Relaxed structures: RuCo3NiSi10

A uniaxial stress strained RuCo3NiSi10 along [010]. Positive strain is tensile. Indices refer to the conventional cell of the ordered crystal (Cm). The atoms and the rest of the lattice relaxed, so that the only stress is the imposed one.

RuCo3NiSi10 (Cm), unstable to distortion according to a learned potential, relaxed in PBEsol:
{"group": "Cm", "cell": {"a": 12.619, "b": 3.767, "c": 9.353, "beta": 118.62}, "sites": [["Co", "2a", 0.0026, 0, 0.0075], ["Co", "2a", 0.0957, 0.5, 0.3974], ["Co", "2a", 0.2967, 0.5, 0.191], ["Ni", "2a", 0.2046, 0, 0.803], ["Ru", "2a", 0.4005, 0, 0.6015], ["Si", "2a", 0.0089, 0, 0.7668], ["Si", "2a", 0.1003, 0.5, 0.1526], ["Si", "2a", 0.1061, 0.5, 0.6494], ["Si", "2a", 0.192, 0, 0.543], ["Si", "2a", 0.1987, 0, 0.0513], ["Si", "2a", 0.2894, 0.5, 0.4317], ["Si", "2a", 0.3043, 0.5, 0.9527], ["Si", "2a", 0.3962, 0, 0.3383], ["Si", "2a", 0.4059, 0, 0.8632], ["Si", "2a", 0.4979, 0.5, 0.2505]]}

RuCo3NiSi10 (Cm), -2% uniaxial strain along [010], relaxed in r2SCAN:
{"group": "Cm", "cell": {"a": 12.668, "b": 3.692, "c": 9.406, "beta": 117.88}, "sites": [["Co", "2a", 0.0029, 0, 0.0075], ["Co", "2a", 0.0956, 0.5, 0.3974], ["Co", "2a", 0.2966, 0.5, 0.1911], ["Ni", "2a", 0.2049, 0, 0.8028], ["Ru", "2a", 0.4004, 0, 0.6017], ["Si", "2a", 0.0116, 0, 0.7702], ["Si", "2a", 0.1013, 0.5, 0.1541], ["Si", "2a", 0.1048, 0.5, 0.6478], ["Si", "2a", 0.1927, 0, 0.544], ["Si", "2a", 0.1978, 0, 0.0497], ["Si", "2a", 0.2868, 0.5, 0.4283], ["Si", "2a", 0.3059, 0.5, 0.955], ["Si", "2a", 0.3972, 0, 0.3399], ["Si", "2a", 0.405, 0, 0.862], ["Si", "2a", 0.4965, 0.5, 0.2485]]}

RuCo3NiSi10 (Cm), -2% uniaxial strain along [010], relaxed in PBEsol:
{"group": "Cm", "cell": {"a": 12.664, "b": 3.692, "c": 9.4, "beta": 117.98}, "sites": [["Co", "2a", 0.003, 0, 0.0076], ["Co", "2a", 0.0956, 0.5, 0.3971], ["Co", "2a", 0.2969, 0.5, 0.1912], ["Ni", "2a", 0.2046, 0, 0.8025], ["Ru", "2a", 0.4001, 0, 0.602], ["Si", "2a", 0.0111, 0, 0.7696], ["Si", "2a", 0.1016, 0.5, 0.1542], ["Si", "2a", 0.1041, 0.5, 0.647], ["Si", "2a", 0.1927, 0, 0.544], ["Si", "2a", 0.1978, 0, 0.0498], ["Si", "2a", 0.2874, 0.5, 0.4291], ["Si", "2a", 0.3058, 0.5, 0.9547], ["Si", "2a", 0.3976, 0, 0.3405], ["Si", "2a", 0.4049, 0, 0.8621], ["Si", "2a", 0.4967, 0.5, 0.2486]]}

RuCo3NiSi10 (Cm), -1% uniaxial strain along [010], relaxed in r2SCAN:
{"group": "Cm", "cell": {"a": 12.645, "b": 3.729, "c": 9.381, "beta": 118.18}, "sites": [["Co", "2a", 0.2034, 0, 0.8089], ["Co", "2a", 0.4045, 0, 0.6025], ["Co", "2a", 0.4971, 0.5, 0.9926], ["Ni", "2a", 0.295, 0.5, 0.197], ["Ru", "2a", 0.0996, 0.5, 0.3984], ["Si", "2a", 0.0029, 0, 0.7506], ["Si", "2a", 0.0943, 0.5, 0.1371], ["Si", "2a", 0.1035, 0.5, 0.6612], ["Si", "2a", 0.1947, 0, 0.046], ["Si", "2a", 0.2123, 0, 0.5704], ["Si", "2a", 0.3017, 0.5, 0.9495], ["Si", "2a", 0.3079, 0.5, 0.4568], ["Si", "2a", 0.3944, 0, 0.3511], ["Si", "2a", 0.3993, 0, 0.8466], ["Si", "2a", 0.4894, 0.5, 0.2313]]}

RuCo3NiSi10 (Cm), -1% uniaxial strain along [010], relaxed in PBEsol:
{"group": "Cm", "cell": {"a": 12.643, "b": 3.729, "c": 9.376, "beta": 118.33}, "sites": [["Co", "2a", 0.2032, 0, 0.809], ["Co", "2a", 0.4042, 0, 0.6027], ["Co", "2a", 0.4972, 0.5, 0.9925], ["Ni", "2a", 0.2954, 0.5, 0.1971], ["Ru", "2a", 0.0997, 0.5, 0.3983], ["Si", "2a", 0.0027, 0, 0.7504], ["Si", "2a", 0.0947, 0.5, 0.1375], ["Si", "2a", 0.1031, 0.5, 0.6606], ["Si", "2a", 0.195, 0, 0.0464], ["Si", "2a", 0.2116, 0, 0.5697], ["Si", "2a", 0.3018, 0.5, 0.9494], ["Si", "2a", 0.3075, 0.5, 0.4563], ["Si", "2a", 0.3948, 0, 0.3516], ["Si", "2a", 0.3991, 0, 0.8467], ["Si", "2a", 0.49, 0.5, 0.2318]]}

RuCo3NiSi10 (Cm), +1% uniaxial strain along [010], relaxed in r2SCAN:
{"group": "Cm", "cell": {"a": 12.603, "b": 3.805, "c": 9.341, "beta": 118.84}, "sites": [["Co", "2a", 0.0026, 0, 0.0071], ["Co", "2a", 0.0956, 0.5, 0.3976], ["Co", "2a", 0.2966, 0.5, 0.1911], ["Ni", "2a", 0.205, 0, 0.8033], ["Ru", "2a", 0.4006, 0, 0.6014], ["Si", "2a", 0.0082, 0, 0.7656], ["Si", "2a", 0.0997, 0.5, 0.1521], ["Si", "2a", 0.1071, 0.5, 0.6508], ["Si", "2a", 0.1912, 0, 0.5421], ["Si", "2a", 0.1992, 0, 0.052], ["Si", "2a", 0.2899, 0.5, 0.4325], ["Si", "2a", 0.3039, 0.5, 0.9522], ["Si", "2a", 0.3953, 0, 0.337], ["Si", "2a", 0.4069, 0, 0.8642], ["Si", "2a", 0.4983, 0.5, 0.251]]}

RuCo3NiSi10 (Cm), +1% uniaxial strain along [010], relaxed in PBEsol:
{"group": "Cm", "cell": {"a": 12.598, "b": 3.805, "c": 9.336, "beta": 118.97}, "sites": [["Co", "2a", 0.0025, 0, 0.0073], ["Co", "2a", 0.0959, 0.5, 0.3975], ["Co", "2a", 0.2968, 0.5, 0.191], ["Ni", "2a", 0.2045, 0, 0.8032], ["Ru", "2a", 0.4005, 0, 0.6014], ["Si", "2a", 0.0077, 0, 0.7653], ["Si", "2a", 0.0998, 0.5, 0.152], ["Si", "2a", 0.1067, 0.5, 0.6502], ["Si", "2a", 0.1915, 0, 0.5426], ["Si", "2a", 0.1991, 0, 0.052], ["Si", "2a", 0.2906, 0.5, 0.433], ["Si", "2a", 0.3036, 0.5, 0.9519], ["Si", "2a", 0.3958, 0, 0.3376], ["Si", "2a", 0.4064, 0, 0.8638], ["Si", "2a", 0.4986, 0.5, 0.2512]]}

RuCo3NiSi10 (Cm), +2% uniaxial strain along [010], relaxed in r2SCAN:
{"group": "Cm", "cell": {"a": 12.589, "b": 3.842, "c": 9.324, "beta": 119.18}, "sites": [["Co", "2a", 0.0024, 0, 0.0069], ["Co", "2a", 0.0957, 0.5, 0.3977], ["Co", "2a", 0.2967, 0.5, 0.1912], ["Ni", "2a", 0.2048, 0, 0.8034], ["Ru", "2a", 0.4007, 0, 0.6013], ["Si", "2a", 0.0071, 0, 0.7641], ["Si", "2a", 0.0993, 0.5, 0.1515], ["Si", "2a", 0.1077, 0.5, 0.6514], ["Si", "2a", 0.1908, 0, 0.5417], ["Si", "2a", 0.1995, 0, 0.0526], ["Si", "2a", 0.291, 0.5, 0.4339], ["Si", "2a", 0.3032, 0.5, 0.9514], ["Si", "2a", 0.395, 0, 0.3364], ["Si", "2a", 0.4072, 0, 0.8646], ["Si", "2a", 0.4989, 0.5, 0.2517]]}

RuCo3NiSi10 (Cm), +2% uniaxial strain along [010], relaxed in PBEsol:
{"group": "Cm", "cell": {"a": 12.581, "b": 3.843, "c": 9.318, "beta": 119.28}, "sites": [["Co", "2a", 0.0023, 0, 0.0072], ["Co", "2a", 0.0961, 0.5, 0.3976], ["Co", "2a", 0.2968, 0.5, 0.191], ["Ni", "2a", 0.2044, 0, 0.8033], ["Ru", "2a", 0.4006, 0, 0.6014], ["Si", "2a", 0.0066, 0, 0.7638], ["Si", "2a", 0.0994, 0.5, 0.1515], ["Si", "2a", 0.1074, 0.5, 0.6509], ["Si", "2a", 0.1911, 0, 0.5421], ["Si", "2a", 0.1995, 0, 0.0526], ["Si", "2a", 0.2916, 0.5, 0.4344], ["Si", "2a", 0.303, 0.5, 0.9511], ["Si", "2a", 0.3954, 0, 0.3369], ["Si", "2a", 0.4068, 0, 0.8644], ["Si", "2a", 0.4991, 0.5, 0.2519]]}

RuCo3NiSi10 (Cm), +2% uniaxial strain along [010], other dimensions held, relaxed in r2SCAN:
{"group": "Cm", "cell": {"a": 12.624, "b": 3.842, "c": 9.361, "beta": 118.53}, "sites": [["Co", "2a", 0.0029, 0, 0.0073], ["Co", "2a", 0.0951, 0.5, 0.3977], ["Co", "2a", 0.2963, 0.5, 0.191], ["Ni", "2a", 0.2054, 0, 0.8033], ["Ru", "2a", 0.4006, 0, 0.6014], ["Si", "2a", 0.0076, 0, 0.7644], ["Si", "2a", 0.0993, 0.5, 0.1519], ["Si", "2a", 0.1078, 0.5, 0.652], ["Si", "2a", 0.1904, 0, 0.5407], ["Si", "2a", 0.1997, 0, 0.0524], ["Si", "2a", 0.2902, 0.5, 0.4336], ["Si", "2a", 0.3037, 0.5, 0.9517], ["Si", "2a", 0.3942, 0, 0.3359], ["Si", "2a", 0.4081, 0, 0.8654], ["Si", "2a", 0.4986, 0.5, 0.2516]]}

RuCo3NiSi10 (Cm), +2% uniaxial strain along [010], other dimensions held, relaxed in PBEsol:
{"group": "Cm", "cell": {"a": 12.62, "b": 3.843, "c": 9.356, "beta": 118.64}, "sites": [["Co", "2a", 0.0029, 0, 0.0075], ["Co", "2a", 0.0954, 0.5, 0.3975], ["Co", "2a", 0.2966, 0.5, 0.1909], ["Ni", "2a", 0.205, 0, 0.8031], ["Ru", "2a", 0.4004, 0, 0.6016], ["Si", "2a", 0.0071, 0, 0.764], ["Si", "2a", 0.0996, 0.5, 0.1519], ["Si", "2a", 0.1072, 0.5, 0.6513], ["Si", "2a", 0.1907, 0, 0.5411], ["Si", "2a", 0.1996, 0, 0.0524], ["Si", "2a", 0.2909, 0.5, 0.4341], ["Si", "2a", 0.3034, 0.5, 0.9513], ["Si", "2a", 0.3948, 0, 0.3366], ["Si", "2a", 0.4076, 0, 0.8651], ["Si", "2a", 0.4988, 0.5, 0.2518]]}
